Relaxed structures: NiS

Superlattices of NiS and NiSe were built with (0001) interfaces. Each has n planes of S and then n of Se, and n was varied. Each stands free: its atoms and lattice relaxed, so the two kinds of layer share one in-plane lattice. The two pure crystals are given unstrained, in the same structure.

Ni2SeS (R3m), 1 + 1 superlattice, relaxed in PBEsol (VASP):
{"group": "R3m", "cell": {"a": 9.633, "c": 6.376}, "sites": [["Ni", "9b", 0.0856, 0.1712, 0.7273], ["Ni", "9b", 0.0885, 0.177, 0.2594], ["S", "9b", 0.2198, 0.4395, 0.1694], ["Se", "9b", 0.2214, 0.4427, 0.669]]}

Ni2SeS (R3m), 2 + 2 superlattice, relaxed in r2SCAN (VASP):
{"group": "R3m", "cell": {"a": 9.722, "c": 12.897}, "sites": [["Ni", "9b", 0.1689, 0.0845, 0.3729], ["Ni", "9b", 0.1699, 0.0849, 0.1321], ["Ni", "9b", 0.1765, 0.0883, 0.6111], ["Ni", "9b", 0.1781, 0.0891, 0.8695], ["S", "9b", 0.1098, 0.5549, 0.166], ["S", "9b", 0.1109, 0.5555, 0.9216], ["Se", "9b", 0.1059, 0.553, 0.4147], ["Se", "9b", 0.1079, 0.5539, 0.6705]]}

Ni2SeS (R3m), 2 + 2 superlattice, relaxed in PBEsol (VASP):
{"group": "R3m", "cell": {"a": 9.62, "c": 12.787}, "sites": [["Ni", "9b", 0.1699, 0.085, 0.3736], ["Ni", "9b", 0.1709, 0.0855, 0.134], ["Ni", "9b", 0.1778, 0.0889, 0.61], ["Ni", "9b", 0.179, 0.0895, 0.8692], ["S", "9b", 0.108, 0.554, 0.1654], ["S", "9b", 0.1099, 0.555, 0.9222], ["Se", "9b", 0.105, 0.5525, 0.4135], ["Se", "9b", 0.1081, 0.554, 0.6705]]}

NiSe (R3m), relaxed in r2SCAN (VASP):
{"group": "R3m", "cell": {"a": 9.943, "c": 3.318}, "sites": [["Ni", "9b", 0.1703, 0.0851, 0.4863], ["Se", "9b", 0.1074, 0.5537, 0.6722]]}
